Relaxed structures: ZnSiN2

Hydrostatic pressure was applied to ZnSiN2. The atoms and the lattice relaxed at each pressure.

ZnSiN2 (R3m), relaxed in r2SCAN (VASP):
{"group": "R3m", "cell": {"a": 3.056, "c": 15.556}, "sites": [["N", "3a", 0, 0, 0.1329], ["N", "3a", 0, 0, 0.6127], ["Si", "3a", 0, 0, 0.507], ["Zn", "3a", 0, 0, 0.9973]]}

ZnSiN2 (R3m), relaxed in r2SCAN+D4 (VASP):
{"group": "R3m", "cell": {"a": 3.046, "c": 15.503}, "sites": [["N", "3a", 0, 0, 0.3872], ["N", "3a", 0, 0, 0.8673], ["Si", "3a", 0, 0, 0.4931], ["Zn", "3a", 0, 0, 0.0024]]}

ZnSiN2 (R3m), relaxed in CAM-B3LYP (VASP):
{"group": "R3m", "cell": {"a": 3.055, "c": 15.586}, "sites": [["N", "3a", 0, 0, 0.3878], ["N", "3a", 0, 0, 0.8665], ["Si", "3a", 0, 0, 0.4927], ["Zn", "3a", 0, 0, 0.0031]]}

ZnSiN2 (R3m), at 3 GPa, relaxed in r2SCAN (VASP):
{"group": "R3m", "cell": {"a": 3.04, "c": 15.477}, "sites": [["N", "3a", 0, 0, 0.1326], ["N", "3a", 0, 0, 0.6127], ["Si", "3a", 0, 0, 0.5068], ["Zn", "3a", 0, 0, 0.9978]]}

ZnSiN2 (R3m), at 3 GPa, relaxed in PBEsol (VASP):
{"group": "R3m", "cell": {"a": 3.042, "c": 15.415}, "sites": [["N", "3a", 0, 0, 0.3865], ["N", "3a", 0, 0, 0.8678], ["Si", "3a", 0, 0, 0.4934], ["Zn", "3a", 0, 0, 0.0023]]}

ZnSiN2 (R3m), at 3 GPa, relaxed in LDA (Quantum ESPRESSO):
{"group": "R3m", "cell": {"a": 3.017, "c": 15.244}, "sites": [["N", "3a", 0, 0, 0.1321], ["N", "3a", 0, 0, 0.6137], ["Si", "3a", 0, 0, 0.5063], ["Zn", "3a", 0, 0, 0.9979]]}

ZnSiN2 (R3m), at 3 GPa, relaxed in r2SCAN+D4 (VASP):
{"group": "R3m", "cell": {"a": 3.031, "c": 15.427}, "sites": [["N", "3a", 0, 0, 0.3872], ["N", "3a", 0, 0, 0.8675], ["Si", "3a", 0, 0, 0.4933], ["Zn", "3a", 0, 0, 0.0021]]}

ZnSiN2 (R3m), at 3 GPa, relaxed in CAM-B3LYP (VASP):
{"group": "R3m", "cell": {"a": 3.04, "c": 15.507}, "sites": [["N", "3a", 0, 0, 0.1333], ["N", "3a", 0, 0, 0.6123], ["Si", "3a", 0, 0, 0.5071], ["Zn", "3a", 0, 0, 0.9974]]}

ZnSiN2 (R3m), at 6 GPa, relaxed in r2SCAN (VASP):
{"group": "R3m", "cell": {"a": 3.025, "c": 15.406}, "sites": [["N", "3a", 0, 0, 0.3872], ["N", "3a", 0, 0, 0.8676], ["Si", "3a", 0, 0, 0.4934], ["Zn", "3a", 0, 0, 0.0018]]}

ZnSiN2 (R3m), at 6 GPa, relaxed in PBEsol (VASP):
{"group": "R3m", "cell": {"a": 3.027, "c": 15.345}, "sites": [["N", "3a", 0, 0, 0.3864], ["N", "3a", 0, 0, 0.868], ["Si", "3a", 0, 0, 0.4936], ["Zn", "3a", 0, 0, 0.0019]]}

ZnSiN2 (R3m), at 6 GPa, relaxed in LDA (Quantum ESPRESSO):
{"group": "R3m", "cell": {"a": 3.003, "c": 15.18}, "sites": [["N", "3a", 0, 0, 0.1319], ["N", "3a", 0, 0, 0.6137], ["Si", "3a", 0, 0, 0.5061], ["Zn", "3a", 0, 0, 0.9982]]}

ZnSiN2 (R3m), at 6 GPa, relaxed in r2SCAN+D4 (VASP):
{"group": "R3m", "cell": {"a": 3.017, "c": 15.36}, "sites": [["N", "3a", 0, 0, 0.1323], ["N", "3a", 0, 0, 0.6128], ["Si", "3a", 0, 0, 0.5066], ["Zn", "3a", 0, 0, 0.9983]]}

ZnSiN2 (R3m), at 6 GPa, relaxed in CAM-B3LYP (VASP):
{"group": "R3m", "cell": {"a": 3.025, "c": 15.435}, "sites": [["N", "3a", 0, 0, 0.133], ["N", "3a", 0, 0, 0.6123], ["Si", "3a", 0, 0, 0.5069], ["Zn", "3a", 0, 0, 0.9977]]}

ZnSiN2 (R3m), at 9 GPa, relaxed in r2SCAN (VASP):
{"group": "R3m", "cell": {"a": 3.011, "c": 15.342}, "sites": [["N", "3a", 0, 0, 0.3872], ["N", "3a", 0, 0, 0.8677], ["Si", "3a", 0, 0, 0.4935], ["Zn", "3a", 0, 0, 0.0015]]}

ZnSiN2 (R3m), at 9 GPa, relaxed in PBEsol (VASP):
{"group": "R3m", "cell": {"a": 3.013, "c": 15.28}, "sites": [["N", "3a", 0, 0, 0.1318], ["N", "3a", 0, 0, 0.6136], ["Si", "3a", 0, 0, 0.5062], ["Zn", "3a", 0, 0, 0.9984]]}

ZnSiN2 (R3m), at 9 GPa, relaxed in LDA (Quantum ESPRESSO):
{"group": "R3m", "cell": {"a": 2.99, "c": 15.121}, "sites": [["N", "3a", 0, 0, 0.3863], ["N", "3a", 0, 0, 0.8682], ["Si", "3a", 0, 0, 0.494], ["Zn", "3a", 0, 0, 0.0015]]}

ZnSiN2 (R3m), at 9 GPa, relaxed in r2SCAN+D4 (VASP):
{"group": "R3m", "cell": {"a": 3.003, "c": 15.298}, "sites": [["N", "3a", 0, 0, 0.3871], ["N", "3a", 0, 0, 0.8678], ["Si", "3a", 0, 0, 0.4936], ["Zn", "3a", 0, 0, 0.0014]]}

ZnSiN2 (R3m), at 9 GPa, relaxed in CAM-B3LYP (VASP):
{"group": "R3m", "cell": {"a": 3.012, "c": 15.369}, "sites": [["N", "3a", 0, 0, 0.3877], ["N", "3a", 0, 0, 0.8672], ["Si", "3a", 0, 0, 0.4932], ["Zn", "3a", 0, 0, 0.0019]]}
